Orthorhombic PrBiSe3 from first principles

This crystal was derived from PrLuSe3 (Cmcm) by replacing Lu by Bi.

Structure relaxed by PBEsol in the program VASP. Relaxed separately: the machine-learned potential PET-OMat-S.

Computing times, on virtual CPUs of a shared Intel Xeon server
Method | k-points | One run
PBEsol (VASP) | 7×7×3 | 16 min on 16 CPUs
HSE06 (VASP) | 4×4×2 | 52 min on 16 CPUs
PET-OMat-S | n/a | under 1 s on 1 CPU
One run is the wall time to compute the 10-atom cell from scratch, at fixed geometry with those k-points, plus any analysis of its bands, orbitals and charges, which differs between methods.

PBEsol: Without U the 4f levels lie too near the Fermi level. The spins were started parallel, and another order may lie lower.

The crystal is orthorhombic (Cmcm). Its primitive cell in extended XYZ format, in Å:
10
Lattice="2.0286 -6.7102 0 2.0286 6.7102 0 0 0 9.9303" pbc="T T T"
Se 2.029 5.372 2.483
Se 2.029 -5.372 7.448
Se 2.029 -2.058 5.537
Se 2.029 2.058 4.393
Se 2.029 2.058 0.572
Se 2.029 -2.058 9.358
Pr 2.029 -3.4 2.483
Pr 2.029 3.4 7.448
Bi 0 0 0
Bi 0 0 4.965

Pr has 8 Se at 2.89 to 3.34 Å; Bi has 6 Se at 2.82 to 2.95 Å.

Property | PBEsol | PET-OMat-S
Formation energy (eV/atom) | −1.078 | −1.093
Spin moment per atom (μB) | 0.40 | n/a
Volume per atom (Å³) | 27.03 | 28.79
Bulk modulus (GPa) | n/a | 58

It has no band gap in PBEsol. OFR2 in the program VASP has no result, as it failed a test of convergence.

At 0 K, PET-OMat-S finds no imaginary vibration in a supercell of 40 atoms.